Relaxed structures: Sc2InGaSe6

Biaxial strain was applied to Sc2InGaSe6 in the (0001) plane. Positive strain is tensile. The atoms and the rest of the lattice relaxed, so that the only stress is the imposed one.

Sc2InGaSe6 (R3), -2% biaxial strain in the (0001) plane, relaxed in PBEsol (GPAW):
{"group": "R3", "cell": {"a": 6.583, "c": 18.451}, "sites": [["Ga", "3a", 0, 0, 0.1584], ["In", "3a", 0, 0, 0.353], ["Sc", "3a", 0, 0, 0.6532], ["Sc", "3a", 0, 0, 0.8454], ["Se", "9b", 0.0054, 0.6955, 0.2469], ["Se", "9b", 0.0114, 0.3696, 0.4164]]}

Sc2InGaSe6 (R3), -1% biaxial strain in the (0001) plane, relaxed in PBEsol (GPAW):
{"group": "R3", "cell": {"a": 6.651, "c": 18.26}, "sites": [["Ga", "3a", 0, 0, 0.8429], ["In", "3a", 0, 0, 0.6459], ["Sc", "3a", 0, 0, 0.1532], ["Sc", "3a", 0, 0, 0.3481], ["Se", "9b", 0.0309, 0.672, 0.4198], ["Se", "9b", 0.0377, 0.347, 0.9169]]}

Sc2InGaSe6 (R3), +1% biaxial strain in the (0001) plane, relaxed in PBEsol (GPAW):
{"group": "R3", "cell": {"a": 6.785, "c": 17.882}, "sites": [["Ga", "3a", 0, 0, 0.845], ["In", "3a", 0, 0, 0.644], ["Sc", "3a", 0, 0, 0.1507], ["Sc", "3a", 0, 0, 0.3503], ["Se", "9b", 0.0341, 0.6719, 0.4198], ["Se", "9b", 0.0398, 0.3509, 0.9168]]}

Sc2InGaSe6 (R3), +2% biaxial strain in the (0001) plane, relaxed in PBEsol (GPAW):
{"group": "R3", "cell": {"a": 6.852, "c": 17.697}, "sites": [["Ga", "3a", 0, 0, 0.8457], ["In", "3a", 0, 0, 0.6433], ["Sc", "3a", 0, 0, 0.1497], ["Sc", "3a", 0, 0, 0.3513], ["Se", "9b", 0.0352, 0.6717, 0.4198], ["Se", "9b", 0.0405, 0.3525, 0.9169]]}

Sc2InGaSe6 (R3), +2% biaxial strain in the (0001) plane, other dimensions held, relaxed in PBEsol (GPAW):
{"group": "R3", "cell": {"a": 6.852, "c": 18.07}, "sites": [["Ga", "3a", 0, 0, 0.8447], ["In", "3a", 0, 0, 0.6448], ["Sc", "3a", 0, 0, 0.151], ["Sc", "3a", 0, 0, 0.3502], ["Se", "9b", 0.0344, 0.6715, 0.4198], ["Se", "9b", 0.0403, 0.3527, 0.9167]]}
